Computed properties of Cs2CuInBr6 (P4/mmm)

This crystal was modelled from Cs2AuInI6 (P4/mmm; itself made from CsPbI3 by substitution) by replacing I by Br, then replacing Au by Cu.

Method
The geometry is from PBEsol (VASP, 500 eV cutoff) under symmetry constraints. Values from the machine-learned potential SevenNet-l3i5 follow a separate relaxation.

Computing times, on virtual CPUs of a shared server
Method | k-points | One run
PBEsol (VASP) | 6×6×3 | 5.4 min on 1 CPU
SevenNet-l3i5 | n/a | under 1 s on 1 CPU
One run is the wall time to compute the 10-atom cell from scratch, at fixed geometry with those k-points, plus any analysis of its bands, orbitals and charges, which differs between methods.

A machine-learned potential finds that this structure, once disturbed, distorts and gains at least 61 meV per atom. The density of states is a broadened average over interpolated bands, and can be 20% or more from the value at the Fermi level itself. The formation energy's elemental references include the Br2 molecule.

Structure
The crystal is tetragonal (P4/mmm). Its primitive cell in extended XYZ format, in Å:
10
Lattice="5.3899 0 0 0 5.3899 0 0 0 10.6507" pbc="T T T"
In 0 0 0
Br 0 2.695 0
Br 2.695 0 0
Br 0 0 2.699
Br 0 2.695 5.325
Br 2.695 0 5.325
Br 0 0 7.952
Cs 2.695 2.695 2.89
Cs 2.695 2.695 7.761
Cu 0 0 5.325

Properties
Property | Method and value
Formation energy (eV/atom) | PBEsol gives −1.224, SevenNet-l3i5 gives −1.172
Volume per atom (Å³) | PBEsol gives 30.94, SevenNet-l3i5 gives 33.72
Bulk modulus (GPa) | SevenNet-l3i5 gives 21
Density of states at E_F (states/eV per atom) | PBEsol gives 0.15

It has no band gap in PBEsol, and the states at the Fermi level are mainly Cu d and Br p. Local-orbital optB88-vdW in the program SIESTA disagrees on the formation energy, giving −1.620 eV/atom.

Stability
At 0 K, SevenNet-l3i5 finds it unstable, with imaginary vibration at the zone centre (down to 91i cm⁻¹).